Computed properties of AuInTe2 (I-42d)

AuInTe2 was modelled from CuInTe2 (I-42d) by replacing Cu by Au.

Our DFT code relaxed the cell in r2SCAN, with our DFT code's soft PAW datasets, plane waves to 500 eV, Gaussian smearing of 0.02 eV. A copy was also relaxed with PBEsol (our DFT code) and the machine-learned potential PET-OMAD-S+D3(BJ).

Computing times, on virtual CPUs of a shared Intel Xeon (Granite Rapids) server
Method | k-points | One run
r2SCAN (our DFT code) | 6×6×6 | 3.1 min on 2 CPUs
r2SCAN (VASP) | 6×6×6 | not given
PBEsol (our DFT code) | 6×6×6 | 2.2 min on 1 CPU
r2SCAN+D3(BJ)-ATM (our DFT code) | 6×6×6 | 70 s on 2 CPUs
PET-OMAD-S+D3(BJ) | n/a | under 1 s on 1 CPU
One run is the wall time to compute the 8-atom cell from scratch, at fixed geometry with those k-points, plus any analysis of its bands, orbitals and charges, which differs between methods.

data_AuInTe2
_symmetry_space_group_name_H-M 'I-42d'
_symmetry_Int_Tables_number 122
_cell_length_a 6.44
_cell_length_b 6.44
_cell_length_c 12.871
_cell_angle_alpha 90
_cell_angle_beta 90
_cell_angle_gamma 90
loop_
_atom_site_label
_atom_site_fract_x
_atom_site_fract_y
_atom_site_fract_z
Au1 0 0 0
In1 0 0 0.5
Te1 0.2375 0.25 0.125

In has 4 Te at 2.84 Å.

At 0 K, PBEsol finds no imaginary vibration at the zone centre, though local-orbital optB88-vdW in the program CP2K finds a vibration that is very soft or unstable.

Formation energy (eV/atom): r2SCAN gives −0.295, PBEsol gives −0.170, PET-OMAD-S+D3(BJ) gives −0.037
Volume per atom (Å³): r2SCAN gives 33.36, PBEsol gives 32.62, PET-OMAD-S+D3(BJ) gives 31.68
Bulk modulus (GPa): r2SCAN gives 49, PBEsol gives 50
Shear modulus (GPa): r2SCAN gives 16, PBEsol gives 16
Debye temperature from elasticity (K): r2SCAN gives 158, PBEsol gives 156
Highest TO phonon at Γ (cm⁻¹): PBEsol gives 165, PET-OMAD-S+D3(BJ) gives 173

It has no band gap in r2SCAN.